Tetragonal Ag2TlFeS4 from first principles

Ag2TlFeS4 was modelled from AgInS2 (I-42d) by replacing 50% of the In by Tl in an ordered pattern, then replacing In by Fe.

r2SCAN: meta-GGA DFT (VASP), gave the structure
PBEsol: plane-wave DFT (VASP), relaxed for itself
PBEsol+SOC: plane-wave DFT (VASP), at the r2SCAN geometry
PET-OMat-S: machine-learned potential, relaxed for itself

Computing times, on virtual CPUs of a shared Intel Xeon server
Method | k-points | One run
r2SCAN (VASP) | 8×8×8 | not given
PBEsol (VASP) | 8×8×8 | not given
PBEsol+SOC (VASP) | 8×8×8 | not given
OFR2 (VASP) | 8×8×8 | not given
HSE06 (VASP) | 5×5×5 | not given
PET-OMat-S | n/a | under 1 s on 1 CPU
PBEsol+DMFT (w2dynamics) | 6×6×6 | 7.2 min on 8 CPUs
One run is the wall time to compute the 8-atom cell from scratch, at fixed geometry with those k-points, plus any analysis of its bands, orbitals and charges, which differs between methods. DMFT's k-points and times are for primitive cells, which can have fewer atoms, and one run covers its bands and all the iterations of its loop.

r2SCAN tends to overstate a metal's moments. The formation energy's elemental references include the S8 molecule. The density of states is a broadened average over interpolated bands, and can be 20% or more from the value at the Fermi level itself. Bulk Ag2TlFeS4 was computed with parallel spins. At its relaxed geometry under PBEsol, the lower of two antiparallel starts ends within 15 meV per magnetic atom, so the true order is left open. That test may not hold for r2SCAN, which finds much larger moments.

Property | r2SCAN | PBEsol | PBEsol+SOC | PET-OMat-S
Formation energy (eV/atom) | −0.299 | −0.160 | n/a | −0.175
Spin moment per atom (μB) | 0.61 | 0.47 | 0.54 | n/a
Volume per atom (Å³) | 23.28 | 22.17 | n/a | 23.62
Bulk modulus (GPa) | n/a | n/a | n/a | 51
Density of states at E_F (states/eV per atom) | 0.16 | 0.49 | 0.42 | n/a

It has no band gap in r2SCAN, and the states at the Fermi level are mainly Fe d and S p. Dynamical mean-field theory (PBEsol+DMFT in w2dynamics; U = 6.6 eV and J = 0.82 eV on Fe d; a static U of 3 eV on S p) describes the paramagnet at 600 K. Such results depend on U and J, and some true Mott insulators stay metals. The paramagnet is a bad metal, in which d electrons of Fe scatter too strongly to form quasiparticles, so it has no mass enhancement. It has unscreened d moments of up to 3.3 μB.

At 0 K, PET-OMat-S finds no imaginary vibration in a supercell of 64 atoms.

The crystal is tetragonal, I-4 (No. 82), with a = 5.800 Å, c = 11.072 Å. Its sites are S 8g (0.228, 0.233, 0.3856); Ag 2c (0, 1/2, 1/4), 2a (0, 0, 0); Tl 2d (1/2, 0, 1/4); Fe 2b (0, 0, 1/2).